Relaxed structures: FeGa

In FeGa, one Ga atom in 13 (site 3 of 3) was replaced by Al or Zn. All runs used one cell of 26 atoms, in which the atoms and the lattice relaxed.

Al substituting for Ga (site 3 of 3) in FeGa (R-3m), 1 in 13, spin-polarized, relaxed in PBEsol:
26
Lattice="6.113 3.5142 2.5206 -6.1307 3.5396 2.5281 0.0131 -7.0511 2.5206" pbc="T T T"
Ga 0.013 -4.597 1.943
Fe -1.329 -0.771 1.886
Fe 1.324 -0.764 1.892
Fe 0.003 1.536 1.886
Al -3.996 2.307 1.94
Ga 3.988 2.288 1.943
Ga -2.383 -2.944 2.532
Ga -3.74 -0.567 2.523
Fe -6.128 3.538 2.529
Ga -1.38 3.522 2.523
Ga 1.358 3.536 2.532
Fe 0 -2.477 3.177
Fe -2.144 1.238 3.167
Fe 2.145 1.238 3.177
Ga -0.004 0.002 3.788
Fe -2.152 -1.231 4.399
Fe 2.15 -1.241 4.389
Fe -0.01 2.479 4.399
Ga -3.749 0.599 5.04
Ga -2.393 2.947 5.04
Ga -3.994 -2.3 5.626
Ga 3.998 -2.309 5.618
Ga -0.005 4.609 5.626
Fe -0.004 -1.53 5.685
Fe -1.338 0.772 5.688
Fe 1.323 0.769 5.685

Al substituting for Ga (site 3 of 3) in FeGa (R-3m), 1 in 13, spin-polarized, relaxed in r2SCAN (doubtful):
26
Lattice="6.2311 3.5816 2.559 -6.2523 3.6098 2.5712 0.0138 -7.1871 2.559" pbc="T T T"
Fe -1.373 -0.802 1.931
Fe 1.363 -0.787 1.939
Fe 0.008 1.59 1.931
Ga 0.015 -4.679 1.984
Al -4.065 2.347 1.978
Ga 4.059 2.326 1.984
Ga -2.427 -3.021 2.581
Ga -3.829 -0.551 2.566
Fe -6.245 3.606 2.573
Ga -1.437 3.591 2.566
Ga 1.403 3.612 2.581
Fe -0.005 -2.491 3.22
Fe -2.151 1.242 3.219
Fe 2.154 1.25 3.22
Ga -0.006 0.003 3.843
Fe -2.165 -1.234 4.473
Fe 2.154 -1.244 4.468
Fe -0.014 2.492 4.473
Ga -3.832 0.598 5.124
Ga -2.434 3.02 5.124
Ga 4.073 -2.351 5.69
Ga -4.063 -2.348 5.698
Ga 0.002 4.693 5.698
Fe -0.01 -1.57 5.758
Fe -1.375 0.794 5.761
Fe 1.355 0.794 5.758

Zn substituting for Ga (site 3 of 3) in FeGa (R-3m), 1 in 13, spin-polarized, relaxed in PBEsol:
26
Lattice="6.1164 3.5093 2.5358 -6.1188 3.5327 2.5087 0.0191 -7.0516 2.5358" pbc="T T T"
Fe -1.321 -0.771 1.888
Fe 1.329 -0.767 1.89
Fe 0.007 1.529 1.888
Zn -3.979 2.297 1.95
Ga 0.008 -4.595 1.954
Ga 3.984 2.29 1.954
Ga -3.732 -0.567 2.517
Ga -1.375 3.516 2.517
Fe 0.008 -2.478 3.183
Fe -2.096 1.21 3.2
Fe 2.15 1.233 3.183
Ga 0.014 -0.008 3.793
Fe -2.137 -1.238 4.396
Fe 2.152 -1.243 4.386
Fe 0.004 2.47 4.396
Ga -3.739 0.581 5.036
Ga -2.373 2.948 5.036
Ga 1.384 -3.521 5.066
Fe 6.123 -3.535 5.069
Ga 3.741 0.561 5.066
Ga -3.965 -2.339 5.609
Ga 0.044 4.603 5.609
Ga 3.981 -2.298 5.675
Fe 0.012 -1.53 5.69
Fe -1.329 0.768 5.694
Fe 1.331 0.754 5.69

Zn substituting for Ga (site 3 of 3) in FeGa (R-3m), 1 in 13, spin-polarized, relaxed in r2SCAN (doubtful):
26
Lattice="6.2381 3.5869 2.5705 -6.2385 3.6018 2.551 0.0127 -7.1958 2.5705" pbc="T T T"
Fe -1.368 -0.801 1.929
Fe 1.366 -0.788 1.931
Fe 0.01 1.585 1.929
Ga 0 -4.682 1.993
Zn -4.05 2.338 1.988
Ga 4.055 2.341 1.993
Ga -3.82 -0.55 2.555
Ga -1.434 3.584 2.555
Fe -0.002 -2.496 3.234
Fe -2.11 1.218 3.24
Fe 2.161 1.25 3.234
Ga 0.011 -0.007 3.851
Fe 2.155 -1.244 4.45
Fe -2.153 -1.252 4.46
Fe 0.008 2.49 4.46
Ga 1.435 -3.587 5.137
Fe 6.238 -3.602 5.142
Ga -3.826 0.575 5.106
Ga 3.824 0.551 5.137
Ga -2.411 3.026 5.106
Ga -4.038 -2.389 5.689
Ga 4.048 -2.337 5.74
Ga 0.049 4.691 5.689
Fe 0.008 -1.585 5.765
Fe -1.37 0.791 5.764
Fe 1.377 0.786 5.765
